Relaxed structures: Ag2PbMnCl6

Films of Ag2PbMnCl6 were cut with (10-10) or (11-20) faces. Each has the bulk's composition, and bare surfaces. Indices refer to the conventional cell of the ordered crystal (R-3). The in-plane lattice was held at the bulk's, and all atoms relaxed.

The (10-10) surface of Ag2PbMnCl6 (R-3), 7.7 Å film, spin-polarized, relaxed in HSE06:
40
Lattice="19.7007 0 0 0 6.8472 0 0 0 19.1632" pbc="T T F"
Cl 7.546 0.651 6.14
Cl 4.344 4.176 6.187
Cl 13.982 1.993 6.281
Cl 11.28 5.143 6.413
Ag 6.373 2.737 6.707
Cl 17.387 6.082 6.86
Cl 0.205 1.982 6.961
Ag 18.137 3.788 7.222
Ag 5.618 6.154 7.183
Mn 12.61 3.468 7.456
Ag 14.94 0.365 7.943
Pb 9.538 6.552 8.101
Pb 2.491 3.313 8.19
Mn 18.701 0.341 8.549
Cl 4.268 1.144 8.583
Cl 10.987 2.103 8.621
Cl 7.298 4.387 8.602
Cl 14.176 4.826 8.76
Cl 1.114 5.903 8.84
Cl 17.12 2.163 9.03
Cl 7.921 1.261 10.133
Cl 4.226 4.367 10.323
Cl 10.865 5.445 10.403
Cl 14.053 1.321 10.542
Cl 1.072 2.279 10.58
Mn 6.34 3.082 10.614
Cl 17.743 5.884 10.561
Pb 2.85 0.111 10.974
Pb 15.503 3.719 11.063
Ag 10.101 3.058 11.22
Mn 12.431 6.803 11.708
Ag 6.904 6.483 11.941
Ag 19.422 4.117 11.98
Cl 5.136 1.442 12.202
Cl 7.654 4.189 12.303
Ag 18.668 0.686 12.456
Cl 13.761 5.128 12.75
Cl 11.059 1.431 12.882
Cl 17.495 2.773 13.023
Cl 0.996 6.095 12.976

The (10-10) surface of Ag2PbMnCl6 (R-3), 7.7 Å film, spin-polarized, relaxed in PBEsol:
40
Lattice="19.4736 0 0 0 6.6692 0 0 0 19.1632" pbc="T T F"
Cl 7.523 0.66 6.123
Cl 4.408 4.118 6.33
Cl 13.884 1.911 6.408
Cl 11.287 4.97 6.413
Ag 6.251 2.552 6.904
Cl 17.134 5.998 6.952
Cl 0.13 2.002 7.051
Ag 5.694 6.067 7.305
Mn 12.539 3.367 7.537
Ag 17.978 3.829 7.5
Pb 9.495 6.332 8.045
Ag 14.863 0.433 8.132
Pb 2.469 3.261 8.216
Mn 18.464 0.372 8.601
Cl 4.246 1.084 8.615
Cl 10.889 2.057 8.632
Cl 7.232 4.281 8.638
Cl 14.033 4.738 8.801
Cl 1.072 5.774 8.822
Cl 16.927 2.157 9.157
Cl 7.825 1.178 10.007
Cl 4.207 4.23 10.341
Cl 10.719 5.265 10.362
Cl 13.864 1.278 10.532
Cl 1.032 2.25 10.548
Cl 17.52 5.723 10.525
Mn 6.288 2.962 10.562
Pb 2.81 0.073 10.948
Ag 9.89 2.902 11.031
Pb 15.257 3.672 11.118
Mn 12.213 6.637 11.626
Ag 6.775 6.174 11.663
Ag 19.058 3.937 11.858
Cl 5.149 1.333 12.112
Cl 7.619 4.006 12.212
Ag 18.501 0.783 12.26
Cl 10.869 1.424 12.756
Cl 13.466 5.033 12.751
Cl 0.871 5.885 12.833
Cl 17.229 2.674 13.04

The (10-10) surface of Ag2PbMnCl6 (R-3), 7.7 Å film, spin-polarized, relaxed in r2SCAN:
40
Lattice="19.6675 0 0 0 6.7705 0 0 0 19.1632" pbc="T T F"
Cl 7.572 0.627 6.078
Cl 4.422 4.168 6.286
Cl 14.067 1.968 6.371
Cl 11.439 5.094 6.371
Ag 6.357 2.614 6.856
Cl 17.331 6.147 6.903
Cl 0.159 2.06 6.989
Ag 5.753 6.106 7.371
Mn 12.678 3.431 7.501
Ag 18.113 3.905 7.463
Pb 9.599 6.444 7.985
Ag 15.025 0.424 8.117
Pb 2.508 3.309 8.18
Mn 18.686 0.438 8.576
Cl 4.307 1.139 8.621
Cl 10.99 2.089 8.587
Cl 7.349 4.315 8.654
Cl 14.183 4.789 8.834
Cl 1.075 5.837 8.823
Cl 17.137 2.235 9.191
Cl 7.862 1.15 9.972
Cl 4.256 4.319 10.34
Cl 10.816 5.367 10.329
Cl 1.025 2.246 10.543
Cl 17.649 5.84 10.509
Cl 14.009 1.296 10.577
Mn 6.313 2.947 10.588
Pb 2.823 0.077 10.983
Ag 9.974 2.962 11.046
Pb 15.399 3.712 11.178
Ag 6.886 6.25 11.7
Mn 12.32 6.725 11.662
Ag 19.246 4.05 11.792
Cl 5.172 1.326 12.174
Ag 18.642 0.772 12.308
Cl 7.667 4.009 12.26
Cl 10.932 1.417 12.792
Cl 13.559 5.062 12.793
Cl 0.909 5.987 12.877
Cl 17.427 2.758 13.085

The (11-20) surface of Ag2PbMnCl6 (R-3), 13.3 Å film, spin-polarized, relaxed in HSE06:
40
Lattice="10.2777 0.0746 0 -1.2097 7.5689 0 0 0 25.562" pbc="T T F"
Cl 2.259 2.471 6.329
Cl 5.331 5.875 6.474
Cl 9.837 0.233 6.844
Ag 3.699 4.187 7.368
Pb 6.979 0.658 7.634
Ag 8.315 5.507 7.83
Mn 1.827 0.732 7.874
Cl 0.691 5.87 8.538
Cl 4.319 0.752 8.63
Cl 7.281 3.558 8.934
Cl 0.998 1.852 9.9
Cl 3.983 4.389 10.044
Cl 6.513 7.077 9.986
Pb 1.349 4.638 11.032
Mn 6.337 4.641 10.975
Ag 4 1.459 11.092
Ag 10.011 0.142 11.193
Cl 8.768 4.994 11.785
Cl 6.079 2.482 12.264
Cl 1.633 7.122 12.449
Cl 5.505 5.878 13.113
Cl 2.268 2.949 13.298
Cl 9.857 0.512 13.777
Ag 8.614 5.364 14.369
Pb 6.998 0.794 14.53
Ag 4.347 3.973 14.47
Mn 2.01 0.791 14.587
Cl 4.364 1.042 15.518
Cl 0.624 5.923 15.576
Cl 7.349 3.579 15.662
Cl 1.066 1.873 16.628
Cl 4.029 4.68 16.932
Cl 6.447 7.131 17.024
Mn 6.521 4.7 17.688
Ag -1.178 7.493 17.732
Pb 1.369 4.774 17.928
Ag 4.648 1.245 18.194
Cl 8.788 5.274 18.718
Cl 1.806 7.126 19.088
Cl 6.088 2.961 19.233

The (11-20) surface of Ag2PbMnCl6 (R-3), 13.3 Å film, spin-polarized, relaxed in PBEsol:
40
Lattice="10.0717 0.0001 0 -1.2395 7.4448 0 0 0 25.562" pbc="T T F"
Cl 2.54 2.267 6.479
Cl 5.394 5.68 6.631
Cl 9.689 0.361 7.017
Ag 3.908 3.951 7.526
Pb 6.85 0.656 7.829
Mn 1.874 0.669 8.03
Ag 7.918 5.559 7.993
Cl 0.489 5.726 8.62
Cl 4.262 0.47 8.892
Cl 7.137 3.458 9.036
Cl 1.043 1.814 9.984
Cl 3.932 4.274 10.088
Cl 6.408 6.931 10.145
Mn 6.223 4.501 11.041
Ag 3.738 1.635 11.122
Pb 1.287 4.584 11.08
Ag 8.828 7.307 11.132
Cl 8.579 4.795 11.895
Cl 5.933 2.366 12.257
Cl 1.531 7.059 12.446
Cl 5.371 5.663 13.116
Cl 2.208 2.911 13.305
Cl 9.634 0.482 13.667
Ag 4.404 3.642 14.44
Ag 8.146 5.415 14.43
Pb 6.855 0.693 14.482
Mn 1.919 0.775 14.521
Cl 0.495 5.791 15.417
Cl 4.209 1.003 15.474
Cl 7.099 3.463 15.578
Cl 1.004 1.819 16.526
Cl 3.88 4.807 16.67
Cl 6.413 6.995 16.942
Mn 6.268 4.608 17.532
Ag -1.016 7.163 17.569
Pb 1.292 4.621 17.733
Ag 4.234 1.326 18.036
Cl 8.525 4.916 18.545
Cl 1.508 7.042 18.931
Cl 5.602 3.01 19.083

The (11-20) surface of Ag2PbMnCl6 (R-3), 13.3 Å film, spin-polarized, relaxed in r2SCAN:
40
Lattice="10.2028 0.026 0 -1.2365 7.5319 0 0 0 25.562" pbc="T T F"
Cl 2.579 2.318 6.351
Cl 5.498 5.749 6.576
Cl 9.803 0.392 6.907
Ag 3.979 3.972 7.508
Pb 6.936 0.667 7.732
Mn 1.883 0.697 7.909
Ag 8.068 5.581 7.865
Cl 0.492 5.825 8.601
Cl 4.325 0.518 8.808
Cl 7.234 3.472 8.998
Cl 1.064 1.872 9.902
Cl 6.545 7.018 10.045
Cl 3.99 4.373 10.093
Mn 6.331 4.575 11.018
Ag 3.786 1.653 11.103
Pb 1.308 4.619 11.063
Ag 8.98 7.433 11.108
Cl 8.712 4.845 11.892
Cl 6.024 2.4 12.259
Cl 1.543 7.121 12.436
Cl 5.482 5.773 13.126
Cl 2.237 2.962 13.303
Cl 9.752 0.543 13.67
Pb 6.953 0.743 14.499
Mn 1.93 0.787 14.544
Ag 4.476 3.709 14.459
Ag 8.247 5.487 14.454
Cl 4.271 0.989 15.469
Cl 0.48 5.876 15.517
Cl 7.197 3.49 15.66
Cl 1.027 1.89 16.564
Cl 3.937 4.844 16.754
Cl 6.532 7.069 16.961
Mn 6.378 4.665 17.653
Ag -1.044 7.313 17.697
Pb 1.325 4.695 17.83
Ag 4.282 1.39 18.054
Cl 8.661 4.996 18.655
Cl 1.527 7.145 18.986
Cl 5.682 3.044 19.211
